Relaxed structures: TiTaC2

In TiTaC2, every Ta atom was replaced by Zr, Nb or W. Each began in the structure of TiTaC2, and the atoms and the lattice relaxed within its symmetry.

TiWC2 (P4/mmm), relaxed in PBE:
{"group": "P4/mmm", "cell": {"a": 3.079, "c": 4.321}, "sites": [["C", "1b", 0, 0, 0.5], ["C", "1c", 0.5, 0.5, 0], ["Ti", "1d", 0.5, 0.5, 0.5], ["W", "1a", 0, 0, 0]]}

TiZrC2 (P4/mmm), held on the lattice of TiTaC2, relaxed in PBE:
{"group": "P4/mmm", "cell": {"a": 3.123, "c": 4.4}, "sites": [["C", "1b", 0, 0, 0.5], ["C", "1c", 0.5, 0.5, 0], ["Ti", "1d", 0.5, 0.5, 0.5], ["Zr", "1a", 0, 0, 0]]}
